Crystal record: Hf4V3Fe3W2 (R-3m)

Hf4V3Fe3W2 was built from Zr2V3W (R-3m) by making a 2 + 2 superlattice of V and Fe (0001) planes ({111} on the underlying cubic axes), then replacing Zr by Hf.

How was it computed?
Structure relaxed by r2SCAN in a DFT program. Relaxed separately: PBEsol and the machine-learned potential MACE-MPA-0.

Computing times, on virtual CPUs of a shared AMD EPYC server
Method | k-points | One run
r2SCAN | 7×7×7 | 1.9 min on 16 CPUs
PBEsol | 7×7×7 | 75 s on 16 CPUs
r2SCAN (second run) | 7×7×7 | 2.8 min on 6 CPUs
MACE-MPA-0 | n/a | under 1 s on 1 CPU
PBEsol+DMFT (w2dynamics) | 8×8×8 | not given
One run is the wall time to compute the 24-atom cell from scratch, at fixed geometry with those k-points, plus any analysis of its bands, orbitals and charges, which differs between methods. DMFT's k-points and times are for primitive cells, which can have fewer atoms, and one run covers its bands and all the iterations of its loop.

r2SCAN tends to overstate a metal's moments. Bulk Hf4V3Fe3W2 was computed with parallel spins. At its relaxed geometry under PBEsol, the lower of two antiparallel starts ends within 15 meV per magnetic atom, so the true order is left open. That test may not hold for r2SCAN, which finds much larger moments.

What does the calculation predict?
Property | r2SCAN | PBEsol | MACE-MPA-0
Formation energy (eV/atom) | −0.092 | −0.172 | −0.138
Spin moment per atom (μB) | 0.35 | 0.20 | n/a
Volume per atom (Å³) | 16.01 | 15.31 | 16.11
Bulk modulus (GPa) | n/a | n/a | 169

It has no band gap in r2SCAN, and the states at the Fermi level are mainly V d and Hf d. Dynamical mean-field theory (PBEsol+DMFT in w2dynamics; U = 6.6 eV and J = 0.82 eV on Fe d; U = 4.9 eV and J = 0.64 eV on V d) describes the paramagnet at 600 K. Such results depend on U and J. The paramagnet is a Fermi liquid. It has a mass enhancement of 1.5 and unscreened d moments of up to 0.8 μB.

What is known of its stability?
At 0 K, MACE-MPA-0 finds no imaginary vibration at the zone centre.

Where are the atoms?
{"space_group": "R-3m (No. 166, hexagonal axes)", "abc_angstrom": [5.124, 5.124, 50.688], "angles": [90, 90, 120], "sites": [["Fe", "18h", 0.3331, 0.1666, 0.0408], ["V", "18h", 0.5004, 0.0007, 0.1238], ["Hf", "6c", 0, 0, 0.4039], ["Hf", "6c", 0, 0, 0.3429], ["Hf", "6c", 0, 0, 0.0914], ["Hf", "6c", 0, 0, 0.1558], ["W", "6c", 0, 0, 0.2513], ["W", "3a", 0, 0, 0], ["W", "3b", 0, 0, 0.5]]}